Computed properties of Al2VO5 (Cmcm)

The starting structure is a calculated one from the Alexandria database (agm003472746).

Structure relaxed by r2SCAN in our DFT code. Also run on that structure: the hybrid HSE06 (our DFT code). Relaxed separately: PBEsol (our DFT code) and the machine-learned potential MACE-MPA-0.

Computing times, on virtual CPUs of a shared AMD EPYC server
Method | k-points | One run
r2SCAN (our DFT code) | 10×10×4 | 1.7 min on 2 CPUs
r2SCAN (VASP) | 10×10×4 | not given
PBEsol (our DFT code) | 10×10×4 | 2.2 min on 1 CPU
r2SCAN+D3(BJ)-ATM (our DFT code) | 10×10×4 | 62 s on 2 CPUs
r2SCAN-L (VASP) | 10×10×4 | not given
HSE06 (our DFT code) | 10×10×4 | 56 s on 16 CPUs
MACE-MPA-0 | n/a | under 1 s on 1 CPU
PBEsol+DMFT (w2dynamics) | 10×10×4 | not given
One run is the wall time to compute the 16-atom cell from scratch, at fixed geometry with those k-points, plus any analysis of its bands, orbitals and charges, which differs between methods. DMFT's k-points and times are for primitive cells, which can have fewer atoms, and one run covers its bands and all the iterations of its loop.

The density of states is a broadened average over interpolated bands, and can be 20% or more from the value at the Fermi level itself. Bulk Al2VO5 was computed with parallel spins. At its relaxed geometry under PBEsol, one antiparallel start ends within 15 meV per magnetic atom, so the true order is left open.

Property | Method and value
Band gap (eV) | r2SCAN gives 0.07, HSE06 gives 2.24, PBEsol gives 0.00
Formation energy (eV/atom) | r2SCAN gives −3.009, PBEsol gives −2.787
Spin moment per atom (μB) | r2SCAN gives 0.12, HSE06 gives 0.12, PBEsol gives 0.12
Volume per atom (Å³) | r2SCAN gives 10.03, PBEsol gives 9.96, MACE-MPA-0 gives 10.41
Bulk modulus (GPa) | PBEsol gives 196, MACE-MPA-0 gives 186
Density of states within 0.4 eV of E_F (states/eV per atom) | PBEsol gives 0.34
Shear modulus (GPa) | PBEsol gives 98, MACE-MPA-0 gives 84

The r2SCAN gap is so narrow that the bands may be crossed or inverted. r2SCAN-L in the program VASP disagrees on the density of states within 0.4 eV of E_F, giving 0.22 states/eV per atom. Dynamical mean-field theory (PBEsol+DMFT in w2dynamics; U = 5.8 eV and J = 0.64 eV on V d; a static U of 8 eV on O p) describes the paramagnet at 600 K. Such results depend on U and J, and a gap is typically 0.6 eV off. The paramagnet is an insulator, whose states are 82% V d just below the gap and 86% just above. It has a gap of about 0.5 eV and unscreened d moments of up to 1.0 μB.

At 0 K, PBEsol finds no imaginary vibration at the zone centre.

Orthorhombic, Cmcm (No. 63), with a = 3.543 Å, b = 9.327 Å, c = 9.712 Å
O 4c (0, 0.247, 3/4), 8f (0, 0.045, 0.116), 8f (0, 0.312, 0.069)
Al 8f (0, 0.141, 0.555)
V 4c (0, 0.179, 1/4)